Relaxed structures: Fe2O3

Films of Fe2O3 with (100) faces were cut to different thicknesses. Each has the bulk's composition, and bare surfaces. The in-plane lattice was held at the bulk's, and all atoms relaxed.

The (100) surface of Fe2O3 (Pbcn), 3.4 Å film, spin-polarized, relaxed in r2SCAN:
10
Lattice="5.1038 0 0 0 5.2577 0 0 0 15.1462" pbc="T T F"
O 4.717 0.77 6.396
O 0.387 3.398 6.396
Fe 3.956 2.418 6.947
Fe 1.148 5.047 6.947
O 2.275 1.314 7.573
O 2.829 3.943 7.573
Fe 3.956 0.211 8.199
Fe 1.148 2.839 8.199
O 4.717 1.859 8.751
O 0.387 4.488 8.751

The (100) surface of Fe2O3 (Pbcn), 3.4 Å film, spin-polarized, relaxed in PBEsol (doubtful):
10
Lattice="4.8044 0 0 0 4.9266 0 0 0 15.1462" pbc="T T F"
O 4.434 0.718 6.346
O 0.371 3.181 6.346
Fe 3.707 2.275 6.894
Fe 1.097 4.738 6.894
O 2.145 1.232 7.573
O 2.659 3.695 7.573
Fe 3.707 0.189 8.252
Fe 1.097 2.652 8.252
O 4.434 1.746 8.801
O 0.371 4.209 8.801

The (100) surface of Fe2O3 (Pbcn), 6.9 Å film, spin-polarized, relaxed in r2SCAN:
20
Lattice="5.1038 0 0 0 5.2577 0 0 0 18.5907" pbc="T T F"
O 4.749 0.735 6.395
O 0.355 3.364 6.395
Fe 3.92 2.393 6.776
Fe 1.184 5.022 6.776
O 2.301 1.297 7.212
O 2.803 3.926 7.212
Fe 3.85 0.088 8.182
Fe 1.254 2.717 8.182
O 4.511 2.059 8.679
O 0.593 4.688 8.679
O 1.959 2.059 9.912
O 3.144 4.688 9.912
Fe 1.298 0.088 10.409
Fe 3.806 2.717 10.409
O 4.853 1.297 11.378
O 0.251 3.926 11.378
Fe 1.368 2.393 11.815
Fe 3.736 5.022 11.815
O 2.197 0.735 12.195
O 2.907 3.364 12.195

The (100) surface of Fe2O3 (Pbcn), 6.9 Å film, spin-polarized, relaxed in PBEsol (doubtful):
20
Lattice="4.8044 0 0 0 4.9266 0 0 0 18.5907" pbc="T T F"
O 4.364 0.606 6.488
O 0.44 3.069 6.488
Fe 3.685 2.245 6.846
Fe 1.119 4.708 6.846
O 2.122 1.225 7.374
O 2.682 3.689 7.374
Fe 3.653 0.168 8.22
Fe 1.152 2.632 8.22
O 4.307 1.914 8.79
O 0.497 4.377 8.79
O 1.905 1.914 9.801
O 2.9 4.377 9.801
Fe 1.251 0.168 10.371
Fe 3.554 2.632 10.371
O 4.524 1.225 11.217
O 0.28 3.689 11.217
Fe 1.283 2.245 11.744
Fe 3.521 4.708 11.744
O 1.962 0.606 12.103
O 2.843 3.069 12.103

The (100) surface of Fe2O3 (Pbcn), 10.3 Å film, spin-polarized, relaxed in r2SCAN:
30
Lattice="5.1038 0 0 0 5.2577 0 0 0 22.0352" pbc="T T F"
O 4.72 0.734 6.221
O 0.384 3.363 6.221
Fe 3.94 2.418 6.608
Fe 1.164 5.047 6.608
O 2.301 1.313 7.095
O 2.803 3.942 7.095
Fe 3.81 0.114 8.077
Fe 1.294 2.743 8.077
O 4.54 2.089 8.481
O 0.564 4.718 8.481
O 2.007 2.085 9.826
O 3.097 4.714 9.826
Fe 1.277 0.158 10.207
Fe 3.827 2.787 10.207
O 4.861 1.314 11.018
O 0.243 3.943 11.018
Fe 1.277 2.471 11.828
Fe 3.827 5.1 11.828
O 2.007 0.544 12.209
O 3.097 3.173 12.209
O 4.54 0.54 13.554
O 0.564 3.168 13.554
Fe 3.81 2.515 13.958
Fe 1.294 5.144 13.958
O 2.301 1.316 14.941
O 2.803 3.945 14.941
Fe 3.94 0.211 15.427
Fe 1.164 2.84 15.427
O 4.72 1.894 15.814
O 0.384 4.523 15.814

The (100) surface of Fe2O3 (Pbcn), 10.3 Å film, spin-polarized, relaxed in PBEsol (doubtful):
30
Lattice="4.8044 0 0 0 4.9266 0 0 0 22.0352" pbc="T T F"
O 4.35 0.682 6.474
O 0.455 3.146 6.474
Fe 3.681 2.33 6.82
Fe 1.124 4.793 6.82
O 2.12 1.31 7.385
O 2.685 3.773 7.385
Fe 3.654 0.251 8.22
Fe 1.151 2.714 8.22
O 4.295 2.013 8.728
O 0.51 4.476 8.728
O 1.886 1.97 9.887
O 2.918 4.433 9.887
Fe 1.212 0.191 10.323
Fe 3.592 2.655 10.323
O 4.53 1.232 11.018
O 0.275 3.695 11.018
Fe 1.212 2.272 11.713
Fe 3.592 4.735 11.713
O 1.886 0.493 12.148
O 2.918 2.957 12.148
O 4.295 0.451 13.307
O 0.51 2.914 13.307
Fe 3.654 2.212 13.816
Fe 1.151 4.676 13.816
O 2.12 1.153 14.65
O 2.685 3.617 14.65
Fe 3.681 0.134 15.215
Fe 1.124 2.597 15.215
O 4.35 1.781 15.561
O 0.455 4.244 15.561

The (100) surface of Fe2O3 (Pbcn), 13.8 Å film, spin-polarized, relaxed in r2SCAN:
40
Lattice="5.1038 0 0 0 5.2577 0 0 0 25.4797" pbc="T T F"
O 4.726 0.726 6.073
O 0.378 3.355 6.073
Fe 3.937 2.408 6.457
Fe 1.167 5.037 6.457
O 2.302 1.305 6.938
O 2.802 3.934 6.938
Fe 3.813 0.103 7.931
Fe 1.29 2.732 7.931
O 4.535 2.079 8.335
O 0.569 4.708 8.335
O 1.995 2.074 9.665
O 3.109 4.703 9.665
Fe 1.297 0.151 10.064
Fe 3.806 2.78 10.064
O 4.864 1.313 10.89
O 0.24 3.942 10.89
Fe 1.243 2.469 11.725
Fe 3.861 5.098 11.725
O 2.026 0.515 12.008
O 3.078 3.144 12.008
O 4.577 0.515 13.472
O 0.526 3.144 13.472
Fe 3.795 2.469 13.754
Fe 1.309 5.098 13.754
O 2.312 1.313 14.589
O 2.792 3.942 14.589
Fe 3.849 0.151 15.416
Fe 1.254 2.78 15.416
O 4.547 2.074 15.814
O 0.557 4.703 15.814
O 1.983 2.079 17.145
O 3.121 4.708 17.145
Fe 1.261 0.103 17.549
Fe 3.842 2.732 17.549
O 4.854 1.305 18.542
O 0.25 3.934 18.542
Fe 1.385 2.408 19.023
Fe 3.719 5.037 19.023
O 2.174 0.726 19.407
O 2.93 3.355 19.407

The (100) surface of Fe2O3 (Pbcn), 13.8 Å film, spin-polarized, relaxed in PBEsol (doubtful):
40
Lattice="4.8044 0 0 0 4.9266 0 0 0 25.4797" pbc="T T F"
O 4.35 0.638 6.475
O 0.455 3.102 6.475
Fe 3.68 2.285 6.819
Fe 1.125 4.749 6.819
O 2.119 1.265 7.388
O 2.685 3.729 7.388
Fe 3.653 0.206 8.222
Fe 1.151 2.669 8.222
O 4.3 1.964 8.727
O 0.505 4.427 8.727
O 1.878 1.936 9.89
O 2.927 4.399 9.89
Fe 1.207 0.149 10.315
Fe 3.598 2.613 10.315
O 4.528 1.19 11.032
O 0.276 3.653 11.032
Fe 1.208 2.233 11.725
Fe 3.596 4.697 11.725
O 1.886 0.451 12.099
O 2.918 2.914 12.099
O 4.288 0.451 13.381
O 0.516 2.914 13.381
Fe 3.61 2.233 13.754
Fe 1.194 4.697 13.754
O 2.126 1.19 14.448
O 2.678 3.653 14.448
Fe 3.609 0.149 15.165
Fe 1.195 2.613 15.165
O 4.28 1.936 15.59
O 0.525 4.399 15.59
O 1.898 1.964 16.753
O 2.907 4.427 16.753
Fe 1.251 0.206 17.258
Fe 3.553 2.669 17.258
O 4.522 1.265 18.091
O 0.283 3.729 18.091
Fe 1.277 2.285 18.661
Fe 3.527 4.749 18.661
O 1.947 0.638 19.004
O 2.857 3.102 19.004
